Relaxed structures: Ga6P3AsSb2

In Ga6P3AsSb2, every Ga atom was replaced by B, Al or In. Each began in the structure of Ga6P3AsSb2, and the atoms and the lattice relaxed within its symmetry.

Al6P3AsSb2 (Pm), held on the lattice of Ga6P3AsSb2, relaxed in PBEsol (VASP):
{"group": "Pm", "cell": {"a": 6.99, "b": 4.032, "c": 9.866, "beta": 90.06}, "sites": [["Al", "1a", 0.3368, 0, 0.6941], ["Al", "1a", 0.6816, 0, 0.3197], ["Al", "1a", 0.9767, 0, 0.98], ["Al", "1b", 0.149, 0.5, 0.3399], ["Al", "1b", 0.5241, 0.5, 0.9987], ["Al", "1b", 0.8297, 0.5, 0.6675], ["As", "1b", 0.8231, 0.5, 0.4174], ["P", "1a", 0.6699, 0, 0.0787], ["P", "1a", 0.9936, 0, 0.7407], ["P", "1b", 0.508, 0.5, 0.7596], ["Sb", "1a", 0.3414, 0, 0.4284], ["Sb", "1b", 0.166, 0.5, 0.0754]]}
